Relaxed structures: YScCSe

In YScCSe, every Se atom was replaced by S or Te. Each began in the structure of YScCSe, and the atoms and the lattice relaxed within its symmetry.

YScCSe (P-6m2), relaxed in LDA (GPAW):
{"group": "P-6m2", "cell": {"a": 3.563, "c": 12.544}, "sites": [["C", "2i", "2/3", "1/3", 0.2365], ["Sc", "2h", "1/3", "2/3", 0.1426], ["Se", "1a", 0, 0, 0], ["Se", "1d", "1/3", "2/3", 0.5], ["Y", "2g", 0, 0, 0.3422]]}

YScCSe (P-6m2), relaxed in r2SCAN (our DFT code):
{"group": "P-6m2", "cell": {"a": 3.642, "c": 12.77}, "sites": [["C", "2i", "2/3", "1/3", 0.2373], ["Sc", "2h", "1/3", "2/3", 0.1434], ["Se", "1a", 0, 0, 0], ["Se", "1d", "1/3", "2/3", 0.5], ["Y", "2g", 0, 0, 0.3421]]}

YScCSe (P-6m2), relaxed in MS1 (VASP):
{"group": "P-6m2", "cell": {"a": 3.654, "c": 12.814}, "sites": [["C", "2i", "2/3", "1/3", 0.2383], ["Sc", "2h", "1/3", "2/3", 0.1441], ["Se", "1a", 0, 0, 0], ["Se", "1d", "1/3", "2/3", 0.5], ["Y", "2g", 0, 0, 0.3424]]}

YScCSe (P-6m2), relaxed in HSE06 (our DFT code):
{"group": "P-6m2", "cell": {"a": 3.631, "c": 12.752}, "sites": [["C", "2i", "2/3", "1/3", 0.2374], ["Sc", "2h", "1/3", "2/3", 0.1439], ["Se", "1a", 0, 0, 0], ["Se", "1d", "1/3", "2/3", 0.5], ["Y", "2g", 0, 0, 0.342]]}

YScCSe (P-6m2), relaxed in HISS (our DFT code):
{"group": "P-6m2", "cell": {"a": 3.629, "c": 12.734}, "sites": [["C", "2i", "2/3", "1/3", 0.2375], ["Sc", "2h", "1/3", "2/3", 0.1442], ["Se", "1a", 0, 0, 0], ["Se", "1d", "1/3", "2/3", 0.5], ["Y", "2g", 0, 0, 0.3419]]}

YScCS (P-6m2), relaxed in LDA (GPAW):
{"group": "P-6m2", "cell": {"a": 3.51, "c": 12.18}, "sites": [["C", "2i", "2/3", "1/3", 0.2362], ["S", "1a", 0, 0, 0], ["S", "1d", "1/3", "2/3", 0.5], ["Sc", "2h", "1/3", "2/3", 0.1384], ["Y", "2g", 0, 0, 0.3464]]}

YScCS (P-6m2), relaxed in r2SCAN (our DFT code):
{"group": "P-6m2", "cell": {"a": 3.584, "c": 12.418}, "sites": [["C", "2i", "2/3", "1/3", 0.2369], ["S", "1a", 0, 0, 0], ["S", "1d", "1/3", "2/3", 0.5], ["Sc", "2h", "1/3", "2/3", 0.1395], ["Y", "2g", 0, 0, 0.3459]]}

YScCS (P-6m2), relaxed in MS1 (VASP):
{"group": "P-6m2", "cell": {"a": 3.598, "c": 12.453}, "sites": [["C", "2i", "2/3", "1/3", 0.2375], ["S", "1a", 0, 0, 0], ["S", "1d", "1/3", "2/3", 0.5], ["Sc", "2h", "1/3", "2/3", 0.1397], ["Y", "2g", 0, 0, 0.3459]]}

YScCS (P-6m2), relaxed in HSE06 (our DFT code):
{"group": "P-6m2", "cell": {"a": 3.574, "c": 12.395}, "sites": [["C", "2i", "2/3", "1/3", 0.2371], ["S", "1a", 0, 0, 0], ["S", "1d", "1/3", "2/3", 0.5], ["Sc", "2h", "1/3", "2/3", 0.1401], ["Y", "2g", 0, 0, 0.3458]]}

YScCS (P-6m2), relaxed in HISS (our DFT code):
{"group": "P-6m2", "cell": {"a": 3.571, "c": 12.382}, "sites": [["C", "2i", "2/3", "1/3", 0.2372], ["S", "1a", 0, 0, 0], ["S", "1d", "1/3", "2/3", 0.5], ["Sc", "2h", "1/3", "2/3", 0.1405], ["Y", "2g", 0, 0, 0.3456]]}

YScCTe (P-6m2), relaxed in LDA (GPAW):
{"group": "P-6m2", "cell": {"a": 3.622, "c": 13.373}, "sites": [["C", "2i", "2/3", "1/3", 0.2367], ["Sc", "2h", "1/3", "2/3", 0.1504], ["Te", "1a", 0, 0, 0], ["Te", "1d", "1/3", "2/3", 0.5], ["Y", "2g", 0, 0, 0.3339]]}

YScCTe (P-6m2), relaxed in r2SCAN (our DFT code):
{"group": "P-6m2", "cell": {"a": 3.73, "c": 13.512}, "sites": [["C", "2i", "2/3", "1/3", 0.2377], ["Sc", "2h", "1/3", "2/3", 0.1503], ["Te", "1a", 0, 0, 0], ["Te", "1d", "1/3", "2/3", 0.5], ["Y", "2g", 0, 0, 0.3347]]}

YScCTe (P-6m2), relaxed in MS1 (VASP):
{"group": "P-6m2", "cell": {"a": 3.728, "c": 13.562}, "sites": [["C", "2i", "2/3", "1/3", 0.2383], ["Sc", "2h", "1/3", "2/3", 0.1505], ["Te", "1a", 0, 0, 0], ["Te", "1d", "1/3", "2/3", 0.5], ["Y", "2g", 0, 0, 0.3347]]}

YScCTe (P-6m2), relaxed in HSE06 (our DFT code):
{"group": "P-6m2", "cell": {"a": 3.716, "c": 13.477}, "sites": [["C", "2i", "2/3", "1/3", 0.2378], ["Sc", "2h", "1/3", "2/3", 0.1507], ["Te", "1a", 0, 0, 0], ["Te", "1d", "1/3", "2/3", 0.5], ["Y", "2g", 0, 0, 0.3349]]}

YScCTe (P-6m2), relaxed in HISS (our DFT code):
{"group": "P-6m2", "cell": {"a": 3.722, "c": 13.434}, "sites": [["C", "2i", "2/3", "1/3", 0.2379], ["Sc", "2h", "1/3", "2/3", 0.1508], ["Te", "1a", 0, 0, 0], ["Te", "1d", "1/3", "2/3", 0.5], ["Y", "2g", 0, 0, 0.3351]]}

YScCTe (P-6m2), held on the lattice of YScCSe, relaxed in PBEsol (our DFT code):
{"group": "P-6m2", "cell": {"a": 3.597, "c": 12.666}, "sites": [["C", "2i", "2/3", "1/3", 0.2358], ["Sc", "2h", "1/3", "2/3", 0.1485], ["Te", "1a", 0, 0, 0], ["Te", "1d", "1/3", "2/3", 0.5], ["Y", "2g", 0, 0, 0.3352]]}

YScCTe (P-6m2), held on the lattice of YScCSe, relaxed in LDA (GPAW):
{"group": "P-6m2", "cell": {"a": 3.563, "c": 12.545}, "sites": [["C", "2i", "2/3", "1/3", 0.2355], ["Sc", "2h", "1/3", "2/3", 0.1482], ["Te", "1a", 0, 0, 0], ["Te", "1d", "1/3", "2/3", 0.5], ["Y", "2g", 0, 0, 0.3351]]}

YScCTe (P-6m2), held on the lattice of YScCSe, relaxed in r2SCAN (our DFT code):
{"group": "P-6m2", "cell": {"a": 3.642, "c": 12.771}, "sites": [["C", "2i", "2/3", "1/3", 0.2364], ["Sc", "2h", "1/3", "2/3", 0.1486], ["Te", "1a", 0, 0, 0], ["Te", "1d", "1/3", "2/3", 0.5], ["Y", "2g", 0, 0, 0.3353]]}

YScCTe (P-6m2), held on the lattice of YScCSe, relaxed in MS1 (VASP):
{"group": "P-6m2", "cell": {"a": 3.654, "c": 12.814}, "sites": [["C", "2i", "2/3", "1/3", 0.2371], ["Sc", "2h", "1/3", "2/3", 0.1486], ["Te", "1a", 0, 0, 0], ["Te", "1d", "1/3", "2/3", 0.5], ["Y", "2g", 0, 0, 0.3354]]}

YScCTe (P-6m2), held on the lattice of YScCSe, relaxed in HSE06 (our DFT code):
{"group": "P-6m2", "cell": {"a": 3.631, "c": 12.753}, "sites": [["C", "2i", "2/3", "1/3", 0.2365], ["Sc", "2h", "1/3", "2/3", 0.149], ["Te", "1a", 0, 0, 0], ["Te", "1d", "1/3", "2/3", 0.5], ["Y", "2g", 0, 0, 0.3354]]}

YScCTe (P-6m2), held on the lattice of YScCSe, relaxed in HISS (our DFT code):
{"group": "P-6m2", "cell": {"a": 3.629, "c": 12.735}, "sites": [["C", "2i", "2/3", "1/3", 0.2367], ["Sc", "2h", "1/3", "2/3", 0.1492], ["Te", "1a", 0, 0, 0], ["Te", "1d", "1/3", "2/3", 0.5], ["Y", "2g", 0, 0, 0.3355]]}
